Relaxed structures: SrTiO3

In SrTiO3, one Ti atom in 8 was replaced by Zn, Y or Ir. All runs used one cell of 40 atoms, in which the atoms and the lattice relaxed.

Zn substituting for Ti in SrTiO3 (Pm-3m), 1 in 8, spin-polarized, relaxed in r2SCAN:
{"group": "Pm-3m", "cell": {"a": 7.827}, "sites": [["O", "6e", 0, 0, 0.2569], ["O", "6f", 0.2501, 0.5, 0.5], ["O", "12h", 0, 0.2513, 0.5], ["Sr", "8g", 0.2465, 0.2465, 0.2465], ["Ti", "1b", 0.5, 0.5, 0.5], ["Ti", "3c", 0, 0.5, 0.5], ["Ti", "3d", 0, 0, 0.5], ["Zn", "1a", 0, 0, 0]]}

Zn substituting for Ti in SrTiO3 (Pm-3m), 1 in 8, spin-polarized, relaxed in PBEsol:
{"group": "Pm-3m", "cell": {"a": 7.795}, "sites": [["O", "6e", 0, 0, 0.2568], ["O", "6f", 0.2501, 0.5, 0.5], ["O", "12h", 0, 0.2512, 0.5], ["Sr", "8g", 0.2466, 0.2466, 0.2466], ["Ti", "1b", 0.5, 0.5, 0.5], ["Ti", "3c", 0, 0.5, 0.5], ["Ti", "3d", 0, 0, 0.5], ["Zn", "1a", 0, 0, 0]]}

Zn substituting for Ti in SrTiO3 (Pm-3m), 1 in 8, spin-polarized, relaxed in r2SCAN+rVV10:
{"group": "Pm-3m", "cell": {"a": 7.806}, "sites": [["O", "6e", 0, 0, 0.2565], ["O", "6f", 0.2501, 0.5, 0.5], ["O", "12h", 0, 0.2512, 0.5], ["Sr", "8g", 0.2465, 0.2465, 0.2465], ["Ti", "1b", 0.5, 0.5, 0.5], ["Ti", "3c", 0, 0.5, 0.5], ["Ti", "3d", 0, 0, 0.5], ["Zn", "1a", 0, 0, 0]]}

Y substituting for Ti in SrTiO3 (Pm-3m), 1 in 8, spin-polarized, relaxed in r2SCAN:
{"group": "Pm-3m", "cell": {"a": 7.933}, "sites": [["O", "6e", 0, 0, 0.2679], ["O", "6f", 0.2515, 0.5, 0.5], ["O", "12h", 0, 0.2534, 0.5], ["Sr", "8g", 0.2528, 0.2528, 0.2528], ["Ti", "1b", 0.5, 0.5, 0.5], ["Ti", "3c", 0, 0.5, 0.5], ["Ti", "3d", 0, 0, 0.5], ["Y", "1a", 0, 0, 0]]}

Y substituting for Ti in SrTiO3 (Pm-3m), 1 in 8, spin-polarized, relaxed in PBEsol:
{"group": "Pm-3m", "cell": {"a": 7.9}, "sites": [["O", "6e", 0, 0, 0.2674], ["O", "6f", 0.2515, 0.5, 0.5], ["O", "12h", 0, 0.2532, 0.5], ["Sr", "8g", 0.2529, 0.2529, 0.2529], ["Ti", "1b", 0.5, 0.5, 0.5], ["Ti", "3c", 0, 0.5, 0.5], ["Ti", "3d", 0, 0, 0.5], ["Y", "1a", 0, 0, 0]]}

Y substituting for Ti in SrTiO3 (Pm-3m), 1 in 8, spin-polarized, relaxed in r2SCAN+rVV10:
{"group": "Pm-3m", "cell": {"a": 7.912}, "sites": [["O", "6e", 0, 0, 0.2677], ["O", "6f", 0.2515, 0.5, 0.5], ["O", "12h", 0, 0.2532, 0.5], ["Sr", "8g", 0.2526, 0.2526, 0.2526], ["Ti", "1b", 0.5, 0.5, 0.5], ["Ti", "3c", 0, 0.5, 0.5], ["Ti", "3d", 0, 0, 0.5], ["Y", "1a", 0, 0, 0]]}

Ir substituting for Ti in SrTiO3 (Pm-3m), 1 in 8, spin-polarized, relaxed in r2SCAN:
{"group": "Pm-3m", "cell": {"a": 7.822}, "sites": [["Ir", "1a", 0, 0, 0], ["O", "6e", 0, 0, 0.2527], ["O", "6f", 0.2503, 0.5, 0.5], ["O", "12h", 0, 0.2505, 0.5], ["Sr", "8g", 0.251, 0.251, 0.251], ["Ti", "1b", 0.5, 0.5, 0.5], ["Ti", "3c", 0, 0.5, 0.5], ["Ti", "3d", 0, 0, 0.5]]}

Ir substituting for Ti in SrTiO3 (Pm-3m), 1 in 8, spin-polarized, relaxed in PBEsol:
{"group": "Pm-3m", "cell": {"a": 7.788}, "sites": [["Ir", "1a", 0, 0, 0], ["O", "6e", 0, 0, 0.2524], ["O", "6f", 0.2504, 0.5, 0.5], ["O", "12h", 0, 0.2505, 0.5], ["Sr", "8g", 0.2512, 0.2512, 0.2512], ["Ti", "1b", 0.5, 0.5, 0.5], ["Ti", "3c", 0, 0.5, 0.5], ["Ti", "3d", 0, 0, 0.5]]}

Ir substituting for Ti in SrTiO3 (Pm-3m), 1 in 8, spin-polarized, relaxed in r2SCAN+rVV10:
{"group": "Pm-3m", "cell": {"a": 7.801}, "sites": [["Ir", "1a", 0, 0, 0], ["O", "6e", 0, 0, 0.2527], ["O", "6f", 0.2503, 0.5, 0.5], ["O", "12h", 0, 0.2505, 0.5], ["Sr", "8g", 0.251, 0.251, 0.251], ["Ti", "1b", 0.5, 0.5, 0.5], ["Ti", "3c", 0, 0.5, 0.5], ["Ti", "3d", 0, 0, 0.5]]}
